Relaxed structures: AlP

Films of AlP with (0001) faces were cut to different thicknesses. Each has the bulk's composition, and bare surfaces. The in-plane lattice was held at the bulk's, and all atoms relaxed.

AlP (R-3m), relaxed in PBEsol (Quantum ESPRESSO):
{"group": "R-3m", "cell": {"a": 3.847, "c": 19.628}, "sites": [["Al", "6c", 0, 0, 0.4339], ["P", "6c", 0, 0, 0.0566]]}

AlP (R-3m), relaxed in revTPSS (VASP):
{"group": "R-3m", "cell": {"a": 3.859, "c": 19.711}, "sites": [["Al", "6c", 0, 0, 0.434], ["P", "6c", 0, 0, 0.0565]]}

The (0001) surface of AlP (R-3m), 6.6 Å film, relaxed in PBE (GPAW):
4
Lattice="3.8854 0 0 -1.9427 3.3649 0 0 0 16.969" pbc="T T F"
P 1.943 1.122 5.78
Al 0 2.243 6.019
Al 0 0 10.95
P 1.943 1.122 11.189

The (0001) surface of AlP (R-3m), 6.6 Å film, relaxed in PBEsol (Quantum ESPRESSO):
4
Lattice="3.8469 0 0 -1.9235 3.3315 0 0 0 16.969" pbc="T T F"
P 1.923 1.111 6.136
Al 0 2.221 6.488
Al 0 0 10.481
P 1.923 1.111 10.833

The (0001) surface of AlP (R-3m), 6.6 Å film, relaxed in revTPSS (VASP):
4
Lattice="3.8588 0 0 -1.9294 3.3418 0 0 0 16.969" pbc="T T F"
P 1.929 1.114 5.789
Al 0 2.228 5.981
Al 0 0 10.988
P 1.929 1.114 11.18

The (0001) surface of AlP (R-3m), 13.2 Å film, relaxed in PBE (GPAW):
8
Lattice="3.8854 0 0 -1.9427 3.3649 0 0 0 23.5487" pbc="T T F"
Al 0 2.243 6.461
P 1.943 1.122 7.298
P 1.943 1.122 9.617
Al 0 0 10.466
Al 0 0 13.083
P 0 2.243 13.931
P 0 2.243 16.251
Al 1.943 1.122 17.088

The (0001) surface of AlP (R-3m), 13.2 Å film, relaxed in PBEsol (Quantum ESPRESSO):
8
Lattice="3.8469 0 0 -1.9235 3.3315 0 0 0 23.5487" pbc="T T F"
Al 0 2.221 6.5
P 1.923 1.111 7.342
P 1.923 1.111 9.628
Al 0 0 10.477
Al 0 0 13.072
P 0 2.221 13.921
P 0 2.221 16.207
Al 1.923 1.111 17.048

The (0001) surface of AlP (R-3m), 13.2 Å film, relaxed in revTPSS (VASP):
8
Lattice="3.8588 0 0 -1.9294 3.3418 0 0 0 23.5487" pbc="T T F"
Al 0 2.228 6.472
P 1.929 1.114 7.325
P 1.929 1.114 9.61
Al 0 0 10.474
Al 0 0 13.074
P 0 2.228 13.939
P 0 2.228 16.223
Al 1.929 1.114 17.077

The (0001) surface of AlP (R-3m), 19.7 Å film, relaxed in PBE (GPAW):
12
Lattice="3.8854 0 0 -1.9427 3.3649 0 0 0 30.1284" pbc="T T F"
Al 0 2.243 6.442
P 1.943 1.122 7.296
P 1.943 1.122 9.594
Al 0 0 10.458
Al 0 0 13.074
P 0 2.243 13.94
P 0 2.243 16.189
Al 1.943 1.122 17.055
Al 1.943 1.122 19.67
P 0 0 20.535
P 0 0 22.833
Al 0 2.243 23.686

The (0001) surface of AlP (R-3m), 19.7 Å film, relaxed in PBEsol (Quantum ESPRESSO):
12
Lattice="3.8469 0 0 -1.9235 3.3315 0 0 0 30.1284" pbc="T T F"
Al 0 2.221 6.508
P 1.923 1.111 7.36
P 1.923 1.111 9.631
Al 0 0 10.492
Al 0 0 13.087
P 0 2.221 13.95
P 0 2.221 16.178
Al 1.923 1.111 17.041
Al 1.923 1.111 19.637
P 0 0 20.497
P 0 0 22.768
Al 0 2.221 23.62

The (0001) surface of AlP (R-3m), 19.7 Å film, relaxed in revTPSS (VASP):
12
Lattice="3.8588 0 0 -1.9294 3.3418 0 0 0 30.1284" pbc="T T F"
Al 0 2.228 6.469
P 1.929 1.114 7.326
P 1.929 1.114 9.601
Al 0 0 10.472
Al 0 0 13.076
P 0 2.228 13.948
P 0 2.228 16.18
Al 1.929 1.114 17.052
Al 1.929 1.114 19.656
P 0 0 20.527
P 0 0 22.802
Al 0 2.228 23.659
